Relaxed structures: RuCo3Ni2

In RuCo3Ni2, every Co atom was replaced by Cu or Pt. Each began in the structure of RuCo3Ni2, and the atoms and the lattice relaxed within its symmetry.

RuCo3Ni2 (P3m1), spin-polarized, relaxed in r2SCAN (our DFT code):
{"group": "P3m1", "cell": {"a": 2.537, "c": 12.176}, "sites": [["Co", "1b", "1/3", "2/3", 0.7525], ["Co", "1c", "2/3", "1/3", 0.2425], ["Co", "1c", "2/3", "1/3", 0.5938], ["Ni", "1b", "1/3", "2/3", 0.0804], ["Ni", "1c", "2/3", "1/3", 0.9155], ["Ru", "1b", "1/3", "2/3", 0.4151]]}

RuCo3Ni2 (P3m1), spin-polarized, relaxed in rMS-RPBEl (VASP):
{"group": "P3m1", "cell": {"a": 2.54, "c": 12.127}, "sites": [["Co", "1b", "1/3", "2/3", 0.7516], ["Co", "1c", "2/3", "1/3", 0.2441], ["Co", "1c", "2/3", "1/3", 0.5914], ["Ni", "1b", "1/3", "2/3", 0.0813], ["Ni", "1c", "2/3", "1/3", 0.9156], ["Ru", "1b", "1/3", "2/3", 0.4159]]}

RuCo3Ni2 (P3m1), spin-polarized, relaxed in HSE06 (our DFT code) (doubtful):
{"group": "P3m1", "cell": {"a": 2.627, "c": 12.345}, "sites": [["Co", "1b", "1/3", "2/3", 0.7529], ["Co", "1c", "2/3", "1/3", 0.2423], ["Co", "1c", "2/3", "1/3", 0.5944], ["Ni", "1b", "1/3", "2/3", 0.0796], ["Ni", "1c", "2/3", "1/3", 0.9172], ["Ru", "1b", "1/3", "2/3", 0.4136]]}

RuCu3Ni2 (P3m1), spin-polarized, relaxed in PBEsol (our DFT code):
{"group": "P3m1", "cell": {"a": 2.534, "c": 12.446}, "sites": [["Cu", "1b", "1/3", "2/3", 0.7573], ["Cu", "1c", "2/3", "1/3", 0.2393], ["Cu", "1c", "2/3", "1/3", 0.5917], ["Ni", "1b", "1/3", "2/3", 0.0761], ["Ni", "1c", "2/3", "1/3", 0.92], ["Ru", "1b", "1/3", "2/3", 0.4155]]}

RuCu3Ni2 (P3m1), spin-polarized, relaxed in rMS-RPBEl (VASP):
{"group": "P3m1", "cell": {"a": 2.551, "c": 12.498}, "sites": [["Cu", "1b", "1/3", "2/3", 0.7568], ["Cu", "1c", "2/3", "1/3", 0.2399], ["Cu", "1c", "2/3", "1/3", 0.5913], ["Ni", "1b", "1/3", "2/3", 0.0755], ["Ni", "1c", "2/3", "1/3", 0.921], ["Ru", "1b", "1/3", "2/3", 0.4155]]}

RuCu3Ni2 (P3m1), spin-polarized, relaxed in HSE06 (our DFT code) (doubtful):
{"group": "P3m1", "cell": {"a": 2.585, "c": 12.8}, "sites": [["Cu", "1b", "1/3", "2/3", 0.7544], ["Cu", "1c", "2/3", "1/3", 0.2422], ["Cu", "1c", "2/3", "1/3", 0.5896], ["Ni", "1b", "1/3", "2/3", 0.0794], ["Ni", "1c", "2/3", "1/3", 0.919], ["Ru", "1b", "1/3", "2/3", 0.4155]]}

RuPt3Ni2 (P3m1), spin-polarized, relaxed in r2SCAN (our DFT code):
{"group": "P3m1", "cell": {"a": 2.711, "c": 12.991}, "sites": [["Ni", "1b", "1/3", "2/3", 0.075], ["Ni", "1c", "2/3", "1/3", 0.9288], ["Pt", "1b", "1/3", "2/3", 0.77], ["Pt", "1c", "2/3", "1/3", 0.2365], ["Pt", "1c", "2/3", "1/3", 0.5805], ["Ru", "1b", "1/3", "2/3", 0.4092]]}

RuPt3Ni2 (P3m1), spin-polarized, relaxed in PBEsol (our DFT code):
{"group": "P3m1", "cell": {"a": 2.693, "c": 12.881}, "sites": [["Ni", "1b", "1/3", "2/3", 0.073], ["Ni", "1c", "2/3", "1/3", 0.9308], ["Pt", "1b", "1/3", "2/3", 0.7686], ["Pt", "1c", "2/3", "1/3", 0.2372], ["Pt", "1c", "2/3", "1/3", 0.581], ["Ru", "1b", "1/3", "2/3", 0.4095]]}

RuPt3Ni2 (P3m1), spin-polarized, relaxed in rMS-RPBEl (VASP):
{"group": "P3m1", "cell": {"a": 2.696, "c": 12.98}, "sites": [["Ni", "1b", "1/3", "2/3", 0.0759], ["Ni", "1c", "2/3", "1/3", 0.9275], ["Pt", "1b", "1/3", "2/3", 0.768], ["Pt", "1c", "2/3", "1/3", 0.2378], ["Pt", "1c", "2/3", "1/3", 0.5809], ["Ru", "1b", "1/3", "2/3", 0.41]]}

RuPt3Ni2 (P3m1), spin-polarized, relaxed in HSE06 (our DFT code) (doubtful):
{"group": "P3m1", "cell": {"a": 2.732, "c": 13.16}, "sites": [["Ni", "1b", "1/3", "2/3", 0.0775], ["Ni", "1c", "2/3", "1/3", 0.9229], ["Pt", "1b", "1/3", "2/3", 0.7678], ["Pt", "1c", "2/3", "1/3", 0.2361], ["Pt", "1c", "2/3", "1/3", 0.5839], ["Ru", "1b", "1/3", "2/3", 0.4118]]}

RuPt3Ni2 (P3m1), held on the lattice of RuCo3Ni2, spin-polarized, relaxed in r2SCAN (our DFT code):
{"group": "P3m1", "cell": {"a": 2.537, "c": 12.176}, "sites": [["Ni", "1b", "1/3", "2/3", 0.071], ["Ni", "1c", "2/3", "1/3", 0.932], ["Pt", "1b", "1/3", "2/3", 0.7712], ["Pt", "1c", "2/3", "1/3", 0.233], ["Pt", "1c", "2/3", "1/3", 0.5842], ["Ru", "1b", "1/3", "2/3", 0.4085]]}

RuPt3Ni2 (P3m1), held on the lattice of RuCo3Ni2, spin-polarized, relaxed in PBEsol (our DFT code):
{"group": "P3m1", "cell": {"a": 2.526, "c": 11.953}, "sites": [["Ni", "1b", "1/3", "2/3", 0.071], ["Ni", "1c", "2/3", "1/3", 0.932], ["Pt", "1b", "1/3", "2/3", 0.7708], ["Pt", "1c", "2/3", "1/3", 0.233], ["Pt", "1c", "2/3", "1/3", 0.5844], ["Ru", "1b", "1/3", "2/3", 0.4088]]}

RuPt3Ni2 (P3m1), held on the lattice of RuCo3Ni2, spin-polarized, relaxed in rMS-RPBEl (VASP):
{"group": "P3m1", "cell": {"a": 2.54, "c": 12.127}, "sites": [["Ni", "1b", "1/3", "2/3", 0.072], ["Ni", "1c", "2/3", "1/3", 0.931], ["Pt", "1b", "1/3", "2/3", 0.7703], ["Pt", "1c", "2/3", "1/3", 0.2335], ["Pt", "1c", "2/3", "1/3", 0.5843], ["Ru", "1b", "1/3", "2/3", 0.4088]]}

RuPt3Ni2 (P3m1), held on the lattice of RuCo3Ni2, spin-polarized, relaxed in HSE06 (our DFT code) (doubtful):
{"group": "P3m1", "cell": {"a": 2.627, "c": 12.343}, "sites": [["Ni", "1b", "1/3", "2/3", 0.0757], ["Ni", "1c", "2/3", "1/3", 0.9273], ["Pt", "1b", "1/3", "2/3", 0.7689], ["Pt", "1c", "2/3", "1/3", 0.236], ["Pt", "1c", "2/3", "1/3", 0.5821], ["Ru", "1b", "1/3", "2/3", 0.4101]]}
